Tetragonal Cs2NaVClF5 from first principles

This crystal was modelled from Cs2NaFeCl6 (Fm-3m) by replacing 83.3% of the Cl by F in an ordered pattern, then replacing Fe by V.

The geometry is from HSE06 (VASP, 520 eV cutoff) under symmetry constraints. Values from r2SCAN (VASP), the machine-learned potential PET-OMat-S+D3(BJ) and PBEsol (GPAW) follow a separate relaxation.

Computing times, on virtual CPUs of a shared Intel Xeon server
Method | k-points | One run
HSE06 (VASP) | 3×3×3 | not given
PBEsol (GPAW) | 5×5×5 | 5 min on 2 CPUs
r2SCAN (VASP) | 5×5×5 | not given
PET-OMat-S+D3(BJ) | n/a | under 1 s on 1 CPU
PBEsol+DMFT (w2dynamics) | 6×6×6 | not given
One run is the wall time to compute the 10-atom cell from scratch, at fixed geometry with those k-points, plus any analysis of its bands, orbitals and charges, which differs between methods. Semilocal runs correct the energies, forces and stresses of HSE06 (VASP) for a coarse k-mesh, and a single run's time leaves them out. DMFT's k-points and times are for primitive cells, which can have fewer atoms, and one run covers its bands and all the iterations of its loop.

The HSE06 k-mesh is coarse, which can put its gap about 0.05 eV off. The spins were started parallel, and another order may lie lower.

The crystal is tetragonal (I4mm). Its primitive cell in extended XYZ format, in Å:
10
Lattice="0 4.5855 4.6679 4.5855 0 4.6679 4.5855 4.5855 0" pbc="T T T"
Na 4.586 4.586 0.28
F 2.649 4.586 4.575
F 6.522 4.586 4.575
F 4.586 2.649 4.575
F 4.586 6.522 4.575
F 4.586 4.586 2.524
Cl 4.586 4.586 6.979
V 4.586 4.586 4.538
Cs 2.293 2.293 2.361
Cs 6.878 6.878 7.029

Na has 1 Cl at 2.64 and 5 F at 2.24 to 2.68 Å; V has 1 Cl at 2.44 and 5 F at 1.94 to 2.01 Å.

At 0 K, PET-OMat-S+D3(BJ) finds almost no stiffness against one strain.

Property | Method and value
Band gap (eV) | HSE06 gives 3.65, r2SCAN gives 1.16, PBEsol gives 0.18
Formation energy (eV/atom) | HSE06 gives −2.924, r2SCAN gives −2.986, PBEsol gives −2.648
Spin moment per atom (μB) | HSE06 gives 0.20, r2SCAN gives 0.20, PBEsol gives 0.20
Volume per atom (Å³) | HSE06 gives 19.63, r2SCAN gives 19.03, PET-OMat-S+D3(BJ) gives 19.37, PBEsol gives 18.76

TASK in the program GPAW has no result, as it didn't converge within the allowed steps. Dynamical mean-field theory (PBEsol+DMFT in w2dynamics; U = 5.8 eV and J = 0.64 eV on V d; a static U of 4 eV on Cl p and 12 eV on F p) describes the paramagnet at 600 K. Such results depend on U and J, and a gap is typically 0.6 eV off. The paramagnet is an insulator, whose states are 92% V d just below the gap and 95% just above. It has a gap of about 1.6 eV and unscreened d moments of up to 2.0 μB.